Relaxed structures: InGaPSb

In InGaPSb, every P atom was replaced by N or As. Each began in the structure of InGaPSb, and the atoms and the lattice relaxed within its symmetry.

InGaNSb (P3m1), unstable to distortion according to a learned potential, relaxed in PBEsol (Quantum ESPRESSO):
{"group": "P3m1", "cell": {"a": 3.369, "c": 16.264}, "sites": [["Ga", "1b", "1/3", "2/3", 0.1564], ["Ga", "1b", "1/3", "2/3", 0.815], ["In", "1a", 0, 0, 0.475], ["In", "1a", 0, 0, 0.9859], ["N", "1a", 0, 0, 0.853], ["N", "1b", "1/3", "2/3", 0.0396], ["Sb", "1a", 0, 0, 0.2761], ["Sb", "1b", "1/3", "2/3", 0.6492]]}

InGaAsSb (P3m1), relaxed in PBEsol (Quantum ESPRESSO):
{"group": "P3m1", "cell": {"a": 4.298, "c": 14.232}, "sites": [["As", "1a", 0, 0, 0.8134], ["As", "1b", "1/3", "2/3", 0.063], ["Ga", "1b", "1/3", "2/3", 0.2359], ["Ga", "1b", "1/3", "2/3", 0.7644], ["In", "1a", 0, 0, 0.4965], ["In", "1a", 0, 0, 0.9999], ["Sb", "1a", 0, 0, 0.2994], ["Sb", "1b", "1/3", "2/3", 0.5778]]}

InGaAsSb (P3m1), held on the lattice of InGaPSb, relaxed in PBEsol (Quantum ESPRESSO):
{"group": "P3m1", "cell": {"a": 4.217, "c": 14.005}, "sites": [["As", "1a", 0, 0, 0.8129], ["As", "1b", "1/3", "2/3", 0.0629], ["Ga", "1b", "1/3", "2/3", 0.2358], ["Ga", "1b", "1/3", "2/3", 0.7651], ["In", "1a", 0, 0, 0.4958], ["In", "1a", 0, 0, 0.9992], ["Sb", "1a", 0, 0, 0.2995], ["Sb", "1b", "1/3", "2/3", 0.579]]}
